Computed properties of Lu2CBr (P63/mmc)

This crystal was modelled from Gd2CBr (P63/mmc) by replacing Gd by Lu.

The geometry is from PBEsol (our DFT code, 420 eV cutoff) under symmetry constraints. Values from the hybrid HSE06 (our DFT code), the machine-learned potential PET-OMat-S and r2SCAN (our DFT code) follow a separate relaxation.

Computing times, on virtual CPUs of a shared AMD EPYC server
Method | k-points | One run
PBEsol (our DFT code) | 11×11×3 | 44 s on 1 CPU
r2SCAN (our DFT code) | 11×11×3 | 31 s on 1 CPU
MS1 (VASP) | 11×11×3 | not given
HSE06 (our DFT code) | 9×9×3 | 1.9 min on 12 CPUs
HISS (our DFT code) | 9×9×3 | 1.9 min on 16 CPUs
PET-OMat-S | n/a | under 1 s on 1 CPU
One run is the wall time to compute the 8-atom cell from scratch, at fixed geometry with those k-points, plus any analysis of its bands, orbitals and charges, which differs between methods.

The formation energy's elemental references include the Br2 molecule and diamond-cubic C. HSE06 tends to make a metal's bands too wide and its moments too large, so a GGA is often nearer to measurement. The density of states is a broadened average over interpolated bands, and can be 20% or more from the value at the Fermi level itself.

data_Lu2CBr
_symmetry_space_group_name_H-M 'P63/mmc'
_symmetry_Int_Tables_number 194
_cell_length_a 3.543
_cell_length_b 3.543
_cell_length_c 13.443
_cell_angle_alpha 90
_cell_angle_beta 90
_cell_angle_gamma 120
loop_
_atom_site_label
_atom_site_fract_x
_atom_site_fract_y
_atom_site_fract_z
C1 0 0 0
Br1 0.3333 0.6667 0.25
Lu1 0.6667 0.3333 0.0902

Property | PBEsol | HSE06 | PET-OMat-S | r2SCAN
Formation energy (eV/atom) | −1.073 | −1.069 | −1.052 | −1.209
Volume per atom (Å³) | 18.27 | 19.20 | 19.35 | 18.94
Bulk modulus (GPa) | 87 | n/a | 73 | 83
Density of states at E_F (states/eV per atom) | 0.42 | 0.39 | n/a | 0.42
Shear modulus (GPa) | 64 | n/a | 53 | 60
Debye temperature from elasticity (K) | 315 | n/a | 290 | 308
Highest phonon at Γ (cm⁻¹) | 487 | n/a | 450 | 478

It has no band gap in PBEsol, and the states at the Fermi level are mainly Lu d. It has none in HSE06 or HISS either.

At 0 K, PBEsol finds no imaginary vibration at the zone centre.